Relaxed structures: Co8Ga

The amount of Zn in Co8Ga was varied, by putting it in place of one Co atom (next to 11 Co and 1 Ga) in cells of 27, 18 and 9 atoms. In each cell the atoms and the lattice relaxed.

Co8Ga (I4/mmm), spin-polarized, relaxed in HSE06:
{"group": "I4/mmm", "cell": {"a": 7.611, "c": 3.612}, "sites": [["Co", "8h", 0.1676, 0.1676, 0.5], ["Co", "8i", 0, 0.3355, 0], ["Ga", "2a", 0, 0, 0]]}

Zn substituting for Co (next to 11 Co and 1 Ga) in Co8Ga (I4/mmm), 4.17% Zn, spin-polarized, relaxed in PBEsol:
{"group": "Imm2", "cell": {"a": 7.445, "b": 10.435, "c": 7.469}, "sites": [["Co", "2a", 0, 0, 0.335], ["Co", "4c", 0.1604, 0.5, 0.5009], ["Co", "4c", 0.1664, 0.5, 0.1721], ["Co", "4c", 0.1721, 0.5, 0.8282], ["Co", "4d", 0, 0.3327, 0.6605], ["Co", "4d", 0, 0.3331, 0.34], ["Co", "8e", 0.163, 0.1686, 0.4973], ["Co", "8e", 0.1724, 0.1661, 0.1709], ["Co", "8e", 0.1746, 0.1684, 0.8303], ["Ga", "2a", 0, 0, 0.0052], ["Ga", "4d", 0, 0.3327, 0.9997], ["Zn", "2a", 0, 0, 0.6631]]}

Zn substituting for Co (next to 11 Co and 1 Ga) in Co8Ga (I4/mmm), 6.25% Zn, spin-polarized, relaxed in PBEsol:
18
Lattice="3.7458 -3.7235 1.7379 3.7458 3.7235 -1.7379 0 0.0001 6.9519" pbc="T T T"
Zn 2.525 0 0
Co 4.986 0 0
Ga 7.458 0 0
Co 5.016 2.426 0.024
Co 6.212 -1.25 1.741
Co 6.207 1.274 1.742
Co 3.763 -1.218 1.761
Co 3.765 1.211 1.758
Co 5.014 -2.424 3.497
Co 2.543 0 3.476
Co 4.943 0 3.476
Ga 7.491 0 3.476
Co 5.014 2.424 3.454
Co 6.207 -1.274 5.21
Co 3.765 -1.211 5.194
Co 3.763 1.218 5.191
Co 6.212 1.25 5.211
Co 5.016 -2.425 6.928

Zn substituting for Co (next to 11 Co and 1 Ga) in Co8Ga (I4/mmm), 12.5% Zn, spin-polarized, relaxed in PBEsol:
9
Lattice="0 0 -3.4825 3.7766 -3.7323 -1.7413 -3.7766 -3.7323 -1.7413" pbc="T T T"
Co 1.259 -6.155 -5.224
Co 0.035 -4.968 -3.483
Co 2.486 -4.978 -3.483
Co 0.035 -2.497 -3.483
Co 2.486 -2.487 -3.483
Zn -1.226 -3.732 -1.741
Co 1.256 -3.732 -1.741
Ga 3.74 -3.732 -1.741
Co 1.259 -1.31 -1.741

Zn substituting for Co (next to 11 Co and 1 Ga) in Co8Ga (I4/mmm), 12.5% Zn, spin-polarized, relaxed in HSE06:
9
Lattice="0 0 -3.6478 3.9504 -3.8218 -1.8239 -3.9504 -3.8218 -1.8239" pbc="T T T"
Co -2.639 -5.065 -3.648
Co 0.015 -5.097 -3.648
Co 2.623 -5.089 -3.648
Co -2.639 -2.579 -3.648
Co 2.623 -2.555 -3.648
Co 0.015 -2.547 -3.648
Zn -1.248 -3.822 -1.824
Co 1.313 -3.822 -1.824
Ga 3.888 -3.822 -1.824
